Relaxed structures: KHS

Films of KHS were cut with (010), (100) or (110) faces. Each has the bulk's composition, and bare surfaces. Indices refer to the conventional cell of the ordered crystal (P21/m). The in-plane lattice was held at the bulk's, and all atoms relaxed.

KHS (P21/m), relaxed in PBEsol (GPAW):
{"group": "P2_1/m", "cell": {"a": 4.275, "b": 4.865, "c": 6.494, "beta": 101.51}, "sites": [["H", "2e", 0.461, 0.75, 0.5975], ["K", "2e", 0.2355, 0.25, 0.764], ["S", "2e", 0.2579, 0.25, 0.2604]]}

The (010) surface of KHS (P21/m), 9.7 Å film, relaxed in PBEsol (GPAW):
12
Lattice="6.4938 0.0007 0 -0.8539 4.189 0 0 0 20.2962" pbc="T T F"
H 1.244 2.235 5.935
S 1.275 0.993 6.494
K 4.548 0.996 6.635
K 0.826 3.175 8.851
S 4.125 3.114 8.975
H 3.389 1.975 9.097
H 2.251 2.215 11.2
S 1.515 1.075 11.321
K 4.813 1.015 11.445
K 1.091 3.194 13.661
S 4.365 3.196 13.803
H 4.396 1.955 14.361

The (100) surface of KHS (P21/m), 8.4 Å film, relaxed in PBEsol (GPAW):
12
Lattice="4.8651 0 0 0 6.4938 0 0 0 19.4062" pbc="T T F"
K 3.649 1.771 6.685
S 3.649 4.99 6.658
H 1.216 3.132 7.563
H 3.649 4.627 7.971
S 1.216 2.278 8.626
K 1.216 5.6 8.635
K 3.649 2.602 10.771
S 3.649 5.925 10.78
H 1.216 3.575 11.436
H 3.649 5.07 11.843
S 1.216 3.213 12.748
K 1.216 6.431 12.721

The (110) surface of KHS (P21/m), 9.5 Å film, relaxed in PBEsol (GPAW):
18
Lattice="6.4938 0.0005 0 -0.8539 6.42 0 0 0 21.1831" pbc="T T F"
H 1.811 3.947 6.203
S 4.979 0.215 7.444
K 1.702 0.258 7.407
S 1.366 3.442 7.382
K 4.651 3.411 7.473
H 3.478 5.92 8.405
H 3.039 1.454 9.662
K 1.726 3.951 10.539
S 2.33 0.731 10.572
K 5.623 0.686 10.644
S 5.019 3.906 10.611
H 4.309 3.184 11.521
H 3.016 5.137 12.778
K 2.698 1.227 13.71
S 2.369 4.422 13.739
S 5.982 1.196 13.801
K 5.646 4.38 13.776
H 5.537 0.691 14.98
